Fe7Mn (Pmmm)

This crystal was modelled from Fe7Ni (Pmmm; itself made from Fe by substitution) by replacing Ni by Mn.

How was it computed?
The geometry is from r2SCAN (our DFT code, 500 eV cutoff) under symmetry constraints. Values from PBEsol (our DFT code) follow a separate relaxation.

Computing times, on virtual CPUs of a shared AMD EPYC server
Method | k-points | One run
r2SCAN (our DFT code) | 12×9×4 | 2.4 min on 1 CPU
PBEsol (our DFT code) | 12×9×4 | 92 s on 1 CPU
OFR2 (VASP) | 12×9×4 | not given
r2SCAN (our DFT code, second run) | 12×9×4 | 74 s on 4 CPUs
One run is the wall time to compute the 8-atom cell from scratch, at fixed geometry with those k-points, plus any analysis of its bands, orbitals and charges, which differs between methods.

r2SCAN tends to overstate a metal's moments. The formation energy's elemental references include antiferromagnetic fcc Mn. Bulk Fe7Mn was computed with parallel spins. At its relaxed geometry under PBEsol, the lower of two antiparallel starts ends about 40 meV per magnetic atom higher, and no other order was tried. That test may not hold for r2SCAN, which finds much larger moments.

Where are the atoms?
The crystal is orthorhombic (Pmmm). Its primitive cell in JSON:
{"lattice_angstrom": [[-2.9125, 0.0, 0.0], [0.0, -4.0991, 0.0], [0.0, 0.0, 8.1391]], "species": ["Fe", "Fe", "Fe", "Fe", "Fe", "Fe", "Fe", "Mn"], "fractional": [[0.0, 0.0, 0.7527], [0.5, 0.5, 0.7407], [0.5, 0.0, 0.5], [0.0, 0.5, 0.5], [0.0, 0.0, 0.2473], [0.5, 0.5, 0.2593], [0.5, 0.0, 0.0], [0.0, 0.5, 0.0]]}

What is known of its stability?
At 0 K, PBEsol finds no imaginary vibration at the zone centre. In r2SCAN it is unstable against its elements.

What does the calculation predict?
Property | Method and value
Formation energy (eV/atom) | r2SCAN gives 0.061, PBEsol gives 0.028
Spin moment per atom (μB) | r2SCAN gives 2.78, PBEsol gives 1.95
Volume per atom (Å³) | r2SCAN gives 12.15, PBEsol gives 10.79
Bulk modulus (GPa) | r2SCAN gives 155, PBEsol gives 232

It has no band gap in r2SCAN, and the states at the Fermi level are mainly Fe d.